Relaxed structures: MgZn6O7

One point defect at a time was put into MgZn6O7: O vacancy (site 2 of 4); Zn vacancy (site 2 of 3); O interstitial. The perfect cell has 28 atoms. Its lattice was held, and the atoms relaxed.

MgZn6O7 (Imm2), relaxed in r2SCAN+rVV10:
{"group": "Imm2", "cell": {"a": 3.216, "b": 22.476, "c": 4.531}, "sites": [["Mg", "2b", 0, 0.5, 0.0044], ["O", "2a", 0, 0, 0.7486], ["O", "4d", 0, 0.1428, 0.7493], ["O", "4d", 0, 0.2857, 0.7489], ["O", "4d", 0, 0.4291, 0.752], ["Zn", "4d", 0, 0.0714, 0.0011], ["Zn", "4d", 0, 0.2142, 0.999], ["Zn", "4d", 0, 0.3571, 0.9982]]}

A neutral O vacancy (site 2 of 4) in MgZn6O7 (Imm2), 28-atom cell, relaxed in r2SCAN:
27
Lattice="3.2245 0 -4.545 3.2245 0 4.545 -1.6123 -11.2703 -2.2725" pbc="T T T"
O 1.613 -9.667 -5.643
Zn 3.209 -6.479 -4.489
Zn 3.223 -3.227 -4.536
O -0.028 -11.219 -3.464
O 3.253 -11.21 -3.462
O 3.219 -4.833 -3.391
O 3.224 -1.582 -3.438
O 3.182 -8.092 -3.337
Mg 1.612 -11.263 -2.414
Zn 4.838 -4.828 -2.256
Zn 1.601 -1.603 -2.305
Zn 4.836 -8.05 -2.241
Zn 1.611 -4.882 -2.236
Zn 1.612 -8.251 -2.067
O 1.607 -3.212 -1.151
O 4.842 -3.185 -1.151
O 1.612 -6.491 -1.089
O 4.837 -6.431 -1.109
Zn 0.146 -9.59 -0.105
Zn 3.082 -9.594 -0.102
Zn 3.225 -3.224 -0.007
Zn 3.239 -6.476 0.055
O 3.229 -4.821 1.148
O 3.226 -1.542 1.066
O 3.266 -8.09 1.207
Mg 1.612 -11.235 2.249
Zn 1.624 -1.584 2.235

A neutral O vacancy (site 2 of 4) in MgZn6O7 (Imm2), 28-atom cell, relaxed in PBEsol:
27
Lattice="3.2245 0 -4.5401 3.2245 0 4.5401 -1.6122 -11.2645 -2.27" pbc="T T T"
O 1.612 -9.656 -5.635
Zn 3.209 -6.478 -4.485
Zn 3.223 -3.229 -4.53
O -0.029 -11.21 -3.469
O 3.253 -11.201 -3.468
O 3.219 -4.834 -3.387
O 3.224 -1.587 -3.431
O 3.182 -8.089 -3.331
Mg 1.612 -11.25 -2.409
Zn 4.838 -4.825 -2.254
Zn 1.601 -1.603 -2.302
Zn 4.836 -8.045 -2.24
Zn 1.611 -4.879 -2.234
Zn 1.612 -8.244 -2.064
O 1.612 -6.489 -1.087
O 4.837 -6.428 -1.107
O 1.607 -3.211 -1.148
O 4.842 -3.184 -1.148
Zn 0.146 -9.583 -0.107
Zn 3.082 -9.586 -0.103
Zn 3.225 -3.222 -0.006
Zn 3.239 -6.473 0.055
O 3.229 -4.82 1.147
O 3.226 -1.544 1.069
O 3.266 -8.086 1.207
Mg 1.612 -11.229 2.246
Zn 1.623 -1.584 2.233

A neutral O vacancy (site 2 of 4) in MgZn6O7 (Imm2), 28-atom cell, relaxed in r2SCAN+rVV10:
27
Lattice="3.2155 0 -4.5311 3.2155 0 4.5311 -1.6078 -11.2378 -2.2656" pbc="T T T"
O 1.608 -9.638 -5.622
Zn 3.199 -6.463 -4.474
Zn 3.214 -3.219 -4.521
O -0.029 -11.184 -3.455
O 3.245 -11.173 -3.453
O 3.21 -4.82 -3.381
O 3.215 -1.578 -3.427
O 3.171 -8.072 -3.325
Mg 1.608 -11.22 -2.406
Zn 1.596 -1.598 -2.297
Zn 4.823 -8.027 -2.235
Zn 1.606 -4.872 -2.228
Zn 4.824 -4.813 -2.249
Zn 1.607 -8.235 -2.058
O 1.607 -6.477 -1.085
O 4.824 -6.413 -1.106
O 1.603 -3.204 -1.148
O 4.829 -3.175 -1.148
Zn 0.154 -9.561 -0.111
Zn 3.066 -9.565 -0.107
Zn 3.217 -3.212 -0.006
Zn 3.231 -6.458 0.057
O 3.221 -4.807 1.144
O 3.217 -1.534 1.061
O 3.259 -8.069 1.204
Mg 1.607 -11.201 2.244
Zn 1.62 -1.577 2.228

A neutral Zn vacancy (site 2 of 3) in MgZn6O7 (Imm2), 28-atom cell, spin-polarized, relaxed in r2SCAN:
27
Lattice="3.2245 0 -4.545 3.2245 0 4.545 -1.6123 -11.2703 -2.2725" pbc="T T T"
O 1.612 -9.868 -5.573
Zn 3.203 -9.639 -4.55
Zn 3.208 -6.469 -4.539
O 0.163 -8.051 -3.471
O 3.063 -8.051 -3.472
O 3.228 -4.826 -3.406
O 3.221 -1.628 -3.448
Mg 1.614 -11.253 -2.294
Zn 1.614 -4.84 -2.274
Zn 1.622 -1.604 -2.292
Zn 1.614 -8.052 -2.207
O 4.834 -3.192 -1.16
O 1.613 -9.674 -1.108
O 1.613 -6.426 -1.096
O 1.616 -3.224 -1.148
O 1.616 -0.017 -1.137
O 4.833 -0.01 -1.141
O 4.836 -6.242 -1.019
Zn 3.246 -9.643 0
Zn 3.24 -6.464 0.011
Zn -0.006 -3.238 -0.019
Zn 3.231 -3.217 -0.003
O 3.221 -4.818 1.142
O 3.228 -1.598 1.113
Zn 1.602 -1.586 2.238
Zn 1.61 -4.83 2.264
Mg 3.223 -0.008 4.491

A neutral Zn vacancy (site 2 of 3) in MgZn6O7 (Imm2), 28-atom cell, spin-polarized, relaxed in PBEsol:
27
Lattice="3.2245 0 -4.5401 3.2245 0 4.5401 -1.6122 -11.2645 -2.27" pbc="T T T"
O 1.611 -9.856 -5.555
Zn 3.202 -9.622 -4.544
Zn 3.21 -6.477 -4.534
O 3.088 -8.046 -3.463
O 3.234 -4.826 -3.399
O 3.222 -1.638 -3.438
Mg 1.613 -11.245 -2.297
Zn 1.614 -4.84 -2.279
Zn 4.835 -4.832 -2.271
Zn 1.621 -1.602 -2.289
Zn 1.613 -8.047 -2.234
O 4.834 -3.188 -1.153
O 1.613 -9.657 -1.111
O 1.613 -6.424 -1.104
O 1.615 -3.226 -1.147
O 1.611 -0.018 -1.144
O 4.838 -0.008 -1.147
O 4.837 -6.23 -1.004
Zn 3.246 -9.627 0
Zn 3.24 -6.472 0.011
Zn -0.005 -3.241 -0.018
Zn 3.229 -3.22 -0.003
O 3.362 -8.045 1.077
O 3.215 -4.818 1.144
O 3.227 -1.604 1.113
Zn 1.603 -1.583 2.238
Mg 3.223 -0.003 4.494

A neutral Zn vacancy (site 2 of 3) in MgZn6O7 (Imm2), 28-atom cell, spin-polarized, relaxed in r2SCAN+rVV10:
27
Lattice="3.2155 0 -4.5311 3.2155 0 4.5311 -1.6078 -11.2378 -2.2656" pbc="T T T"
O 1.607 -9.815 -5.56
Zn 3.195 -9.605 -4.533
Zn 3.199 -6.456 -4.524
O 3.072 -8.027 -3.444
O 3.219 -4.813 -3.399
O 3.212 -1.618 -3.441
Mg 1.609 -11.22 -2.287
Zn 1.609 -4.826 -2.269
Zn 1.618 -1.597 -2.287
Zn 1.61 -8.028 -2.202
O 4.82 -3.19 -1.16
O 1.609 -9.646 -1.104
O 1.608 -6.405 -1.093
O 1.612 -3.214 -1.147
O 1.612 -0.014 -1.136
O 4.82 -0.009 -1.14
O 4.822 -6.247 -1.022
Zn 3.236 -9.608 0.002
Zn 3.23 -6.452 0.013
Zn -0.006 -3.226 -0.021
Zn 3.222 -3.211 -0.005
O 3.36 -8.027 1.089
O 3.211 -4.808 1.136
O 3.219 -1.596 1.108
Mg 1.606 -11.233 2.213
Zn 1.597 -1.584 2.231
Zn 1.605 -4.83 2.258

A neutral O interstitial in MgZn6O7 (Imm2), 28-atom cell, relaxed in r2SCAN:
29
Lattice="3.2245 0 -4.545 3.2245 0 4.545 -1.6123 -11.2703 -2.2725" pbc="T T T"
Mg 1.453 -11.267 -6.581
O 1.647 -9.567 -5.608
O 3.258 -1.757 -3.503
O 3.281 -8.088 -3.398
O 3.223 -4.909 -3.444
O -0.178 -10.73 -3.02
Zn 1.531 -1.988 -2.529
Zn 1.596 -4.986 -2.359
Zn 1.657 -8.101 -2.288
Zn 4.801 -1.609 -2.271
O 2.154 -0.361 -1.71
O 1.571 -3.39 -1.218
O 4.802 -3.238 -1.17
O 1.679 -9.688 -1.131
O 1.634 -6.505 -1.144
O 4.862 -6.406 -1.145
O 4.891 -0.027 -1.097
Zn -0.015 -3.341 -0.081
Zn 3.154 -3.235 -0.098
Zn 0.072 -9.706 0.016
Zn 3.232 -9.421 -0.022
Zn 0.022 -6.517 -0.026
Zn 3.244 -6.369 -0.047
Mg 3.232 -0.003 -0.041
O 3.132 -1.636 1.041
O 3.205 -4.791 1.1
O 3.27 -7.892 1.172
Zn 1.601 -4.832 2.228
Zn 1.664 -8.024 2.283

A neutral O interstitial in MgZn6O7 (Imm2), 28-atom cell, relaxed in PBEsol:
29
Lattice="3.2245 0 -4.5401 3.2245 0 4.5401 -1.6122 -11.2645 -2.27" pbc="T T T"
Mg 1.46 -11.263 -6.569
O 1.651 -9.556 -5.601
O 3.26 -1.765 -3.493
O 3.28 -8.085 -3.393
O 3.222 -4.911 -3.437
O -0.174 -10.722 -3.039
Zn 1.527 -1.992 -2.525
Zn 1.594 -4.983 -2.356
Zn 1.656 -8.093 -2.287
Zn 4.801 -1.612 -2.265
O 2.162 -0.365 -1.722
O 1.568 -3.391 -1.212
O 4.801 -3.239 -1.164
O 1.677 -9.677 -1.13
O 1.632 -6.5 -1.142
O 4.861 -6.402 -1.141
O 4.896 -0.029 -1.101
Zn -0.018 -3.345 -0.077
Zn 3.153 -3.235 -0.097
Zn 0.074 -9.701 0.018
Zn 3.231 -9.4 -0.029
Zn 0.021 -6.515 -0.026
Zn 3.242 -6.361 -0.048
Mg 3.235 -0.003 -0.042
O 3.128 -1.64 1.043
O 3.202 -4.788 1.102
O 3.268 -7.881 1.174
Zn 1.601 -4.83 2.228
Zn 1.662 -8.016 2.281

A neutral O interstitial in MgZn6O7 (Imm2), 28-atom cell, relaxed in r2SCAN+rVV10:
29
Lattice="3.2155 0 -4.5311 3.2155 0 4.5311 -1.6078 -11.2378 -2.2656" pbc="T T T"
Mg 1.446 -11.235 -6.552
O 1.648 -9.537 -5.587
O 3.247 -1.756 -3.491
O 3.278 -8.067 -3.386
O 3.213 -4.898 -3.433
O -0.182 -10.695 -3.01
Zn 1.52 -1.986 -2.523
Zn 1.59 -4.977 -2.353
Zn 1.658 -8.08 -2.282
Zn 4.785 -1.604 -2.262
O 2.143 -0.356 -1.713
O 1.562 -3.384 -1.216
O 4.785 -3.229 -1.165
O 1.678 -9.662 -1.128
O 1.632 -6.49 -1.14
O 4.852 -6.385 -1.141
O 4.877 -0.029 -1.09
Zn -0.018 -3.336 -0.081
Zn 3.14 -3.224 -0.101
Zn 0.078 -9.681 0.018
Zn 3.226 -9.388 -0.022
Zn 0.025 -6.502 -0.026
Zn 3.238 -6.345 -0.049
Mg 3.22 -0.002 -0.043
O 3.116 -1.629 1.036
O 3.195 -4.772 1.097
O 3.267 -7.863 1.17
Zn 1.596 -4.816 2.221
Zn 1.666 -8 2.277
